Relaxed structures: In2O3

Biaxial strain was applied to In2O3 in the (001) plane. Positive strain is tensile. The atoms and the rest of the lattice relaxed, so that the only stress is the imposed one.

In2O3 (Ia-3), -1% biaxial strain in the (001) plane, relaxed in r2SCAN (VASP):
{"group": "Ibca", "cell": {"a": 10.079, "b": 10.079, "c": 10.278}, "sites": [["In", "8b", 0.25, 0.25, 0.25], ["In", "8c", 0.0341, 0, 0.75], ["In", "8d", 0.25, 0.0338, 0.5], ["In", "8e", 0, 0.25, 0.4665], ["O", "16f", 0.1091, 0.1549, 0.618], ["O", "16f", 0.1179, 0.1088, 0.3467], ["O", "16f", 0.1558, 0.1184, 0.8893]]}

In2O3 (Ia-3), -1% biaxial strain in the (001) plane, relaxed in PBEsol (VASP):
{"group": "Ibca", "cell": {"a": 10.07, "b": 10.07, "c": 10.275}, "sites": [["In", "8b", 0.25, 0.25, 0.25], ["In", "8c", 0.0343, 0, 0.75], ["In", "8d", 0.25, 0.034, 0.5], ["In", "8e", 0, 0.25, 0.4663], ["O", "16f", 0.1093, 0.1548, 0.618], ["O", "16f", 0.1179, 0.109, 0.3467], ["O", "16f", 0.1557, 0.1183, 0.8892]]}

In2O3 (Ia-3), -2% biaxial strain in the (001) plane, relaxed in r2SCAN (VASP):
{"group": "Ibca", "cell": {"a": 9.977, "b": 9.977, "c": 10.379}, "sites": [["In", "8b", 0.25, 0.25, 0.25], ["In", "8c", 0.0344, 0, 0.75], ["In", "8d", 0.25, 0.0337, 0.5], ["In", "8e", 0, 0.25, 0.4669], ["O", "16f", 0.1085, 0.1551, 0.6181], ["O", "16f", 0.1179, 0.1078, 0.3479], ["O", "16f", 0.157, 0.1188, 0.8886]]}

In2O3 (Ia-3), -2% biaxial strain in the (001) plane, relaxed in PBEsol (VASP):
{"group": "Ibca", "cell": {"a": 9.969, "b": 9.969, "c": 10.376}, "sites": [["In", "8b", 0.25, 0.25, 0.25], ["In", "8c", 0.0346, 0, 0.75], ["In", "8d", 0.25, 0.0339, 0.5], ["In", "8e", 0, 0.25, 0.4667], ["O", "16f", 0.1086, 0.1551, 0.6181], ["O", "16f", 0.1179, 0.108, 0.3479], ["O", "16f", 0.1568, 0.1187, 0.8885]]}

In2O3 (Ia-3), -3% biaxial strain in the (001) plane, relaxed in r2SCAN (VASP):
{"group": "Ibca", "cell": {"a": 9.875, "b": 9.875, "c": 10.48}, "sites": [["In", "8b", 0.25, 0.25, 0.25], ["In", "8c", 0.0348, 0, 0.75], ["In", "8d", 0.25, 0.0336, 0.5], ["In", "8e", 0, 0.25, 0.4673], ["O", "16f", 0.1078, 0.1554, 0.6182], ["O", "16f", 0.1179, 0.1068, 0.3489], ["O", "16f", 0.1581, 0.1193, 0.888]]}

In2O3 (Ia-3), -3% biaxial strain in the (001) plane, relaxed in PBEsol (VASP):
{"group": "Ibca", "cell": {"a": 9.867, "b": 9.867, "c": 10.477}, "sites": [["In", "8b", 0.25, 0.25, 0.25], ["In", "8c", 0.0349, 0, 0.75], ["In", "8d", 0.25, 0.0339, 0.5], ["In", "8e", 0, 0.25, 0.467], ["O", "16f", 0.1079, 0.1554, 0.6181], ["O", "16f", 0.118, 0.107, 0.3489], ["O", "16f", 0.1579, 0.1192, 0.8879]]}

In2O3 (Ia-3), -3% biaxial strain in the (001) plane, other dimensions held, relaxed in r2SCAN (VASP):
{"group": "Ibca", "cell": {"a": 9.875, "b": 9.875, "c": 10.18}, "sites": [["In", "8b", 0.25, 0.25, 0.25], ["In", "8c", 0.0345, 0, 0.75], ["In", "8d", 0.25, 0.0339, 0.5], ["In", "8e", 0, 0.25, 0.4667], ["O", "16f", 0.1077, 0.1554, 0.6189], ["O", "16f", 0.1187, 0.1071, 0.347], ["O", "16f", 0.1567, 0.1194, 0.8901]]}

In2O3 (Ia-3), -3% biaxial strain in the (001) plane, other dimensions held, relaxed in PBEsol (VASP):
{"group": "Ibca", "cell": {"a": 9.867, "b": 9.867, "c": 10.172}, "sites": [["In", "8b", 0.25, 0.25, 0.25], ["In", "8c", 0.0347, 0, 0.75], ["In", "8d", 0.25, 0.0341, 0.5], ["In", "8e", 0, 0.25, 0.4665], ["O", "16f", 0.1078, 0.1553, 0.6188], ["O", "16f", 0.1187, 0.1073, 0.347], ["O", "16f", 0.1566, 0.1193, 0.89]]}
